Relaxed structures: HfSi3O8

Hydrostatic pressure was applied to HfSi3O8. The atoms and the lattice relaxed at each pressure.

HfSi3O8 (Fmm2), unstable to distortion according to a learned potential, relaxed in PBE (CP2K):
{"group": "Fmm2", "cell": {"a": 5.474, "b": 12.982, "c": 13.895}, "sites": [["Hf", "4a", 0, 0, 0.1776], ["O", "8b", 0.25, 0.25, 0.4858], ["O", "8c", 0, 0.1024, 0.9033], ["O", "8c", 0, 0.1198, 0.0948], ["O", "8d", 0.2343, 0, 0.7658], ["Si", "4a", 0, 0, 0.8366], ["Si", "8c", 0, 0.1822, 0.9932]]}

HfSi3O8 (Fmm2), at 1.5 GPa, relaxed in PBEsol (VASP):
{"group": "Fmm2", "cell": {"a": 5.447, "b": 12.893, "c": 13.775}, "sites": [["Hf", "4a", 0, 0, 0.1771], ["O", "8b", 0.25, 0.25, 0.4848], ["O", "8c", 0, 0.1025, 0.9034], ["O", "8c", 0, 0.1218, 0.0959], ["O", "8d", 0.2342, 0, 0.7658], ["Si", "4a", 0, 0, 0.8367], ["Si", "8c", 0, 0.1827, 0.9932]]}

HfSi3O8 (Fmm2), at 1.5 GPa, relaxed in PBE (CP2K):
{"group": "Fmm2", "cell": {"a": 5.459, "b": 12.912, "c": 13.811}, "sites": [["Hf", "4a", 0, 0, 0.1774], ["O", "8b", 0.25, 0.25, 0.4852], ["O", "8c", 0, 0.1026, 0.9032], ["O", "8c", 0, 0.1211, 0.0958], ["O", "8d", 0.2344, 0, 0.7657], ["Si", "4a", 0, 0, 0.8365], ["Si", "8c", 0, 0.1825, 0.9932]]}

HfSi3O8 (Fmm2), at 3 GPa, relaxed in PBEsol (VASP):
{"group": "Fmm2", "cell": {"a": 5.433, "b": 12.836, "c": 13.682}, "sites": [["Hf", "4a", 0, 0, 0.1767], ["O", "8b", 0.25, 0.25, 0.484], ["O", "8c", 0, 0.1025, 0.9034], ["O", "8c", 0, 0.1234, 0.0971], ["O", "8d", 0.2343, 0, 0.7656], ["Si", "4a", 0, 0, 0.8366], ["Si", "8c", 0, 0.1831, 0.9933]]}

HfSi3O8 (Fmm2), at 3 GPa, relaxed in PBE (CP2K):
{"group": "Fmm2", "cell": {"a": 5.445, "b": 12.848, "c": 13.719}, "sites": [["Hf", "4a", 0, 0, 0.1772], ["O", "8b", 0.25, 0.25, 0.4844], ["O", "8c", 0, 0.1027, 0.9031], ["O", "8c", 0, 0.1227, 0.0969], ["O", "8d", 0.2345, 0, 0.7655], ["Si", "4a", 0, 0, 0.8363], ["Si", "8c", 0, 0.1829, 0.9933]]}

HfSi3O8 (Fmm2), at 6 GPa, relaxed in PBEsol (VASP):
{"group": "Fmm2", "cell": {"a": 5.405, "b": 12.765, "c": 13.441}, "sites": [["Hf", "4a", 0, 0, 0.1753], ["O", "8b", 0.25, 0.25, 0.4814], ["O", "8c", 0, 0.1021, 0.904], ["O", "8c", 0, 0.1278, 0.1004], ["O", "8d", 0.2348, 0, 0.7649], ["Si", "4a", 0, 0, 0.8363], ["Si", "8c", 0, 0.1841, 0.9936]]}

HfSi3O8 (Fmm2), at 6 GPa, relaxed in PBE (CP2K):
{"group": "Fmm2", "cell": {"a": 5.417, "b": 12.763, "c": 13.492}, "sites": [["Hf", "4a", 0, 0, 0.176], ["O", "8b", 0.25, 0.25, 0.4821], ["O", "8c", 0, 0.1024, 0.9036], ["O", "8c", 0, 0.1267, 0.0999], ["O", "8d", 0.2348, 0, 0.7648], ["Si", "4a", 0, 0, 0.836], ["Si", "8c", 0, 0.1839, 0.9936]]}
